Computed properties of MgCd7S6Se2 (P3m1)

This crystal was built from MgZn7S6Se2 (P3m1; itself made from ZnS by substitution) by replacing Zn by Cd.

r2SCAN: meta-GGA DFT (VASP), gave the structure
HSE06@PBE: hybrid DFT (GPAW), at the r2SCAN geometry
PBEsol: plane-wave DFT (VASP), relaxed for itself

Computing times, on virtual CPUs of a shared Intel Xeon server
Method | k-points | One run
r2SCAN (VASP) | 7×7×1 | not given
r2SCAN (GPAW) | 7×7×1 | 8.8 min on 8 CPUs
PBEsol (VASP) | 7×7×1 | not given
r2SCAN+D4 (VASP) | 7×7×1 | not given
HSE06@PBE (GPAW) | 4×4×1 | 2.4 min on 6 CPUs
One run is the wall time to compute the 16-atom cell from scratch, at fixed geometry with those k-points, plus any analysis of its bands, orbitals and charges, which differs between methods.

The formation energy's elemental references include the S8 molecule.

The crystal is trigonal (P3m1). Its primitive cell in extended XYZ format, in Å:
16
Lattice="-2.0945 -3.6278 0 4.189 0 0 0 0 27.3388" pbc="T T T"
Mg 0 0 24.003
S 2.094 -1.209 16.289
S 0 0 26.447
S 0 -2.419 5.871
S 0 0 9.252
S 0 -2.419 23.338
S 2.094 -1.209 2.492
Cd 0 -2.419 20.792
Cd 0 -2.419 3.318
Cd 2.094 -1.209 27.281
Cd 0 0 6.7
Cd 0 -2.419 10.076
Cd 2.094 -1.209 13.743
Cd 0 0 17.116
Se 0 -2.419 12.734
Se 0 0 19.774

Mg has 4 S at 2.44 to 2.51 Å.

Property | r2SCAN | HSE06@PBE | PBEsol
Band gap (eV) | 1.28 | 1.64 | 0.76
Formation energy (eV/atom) | −0.883 | n/a | −0.697
Volume per atom (Å³) | 25.97 | n/a | 25.38
Harmonic-mean electron mass (m_e) | 0.153 | n/a | 0.110
Harmonic-mean hole mass (m_e) | 0.44 | n/a | 0.34

In r2SCAN the gap is direct; the valence edge is mainly Se p; the conduction edge is mainly Cd s and S s.

At 0 K, the machine-learned potential PET-MAD-S 1.6 finds no imaginary vibration in a supercell of 64 atoms.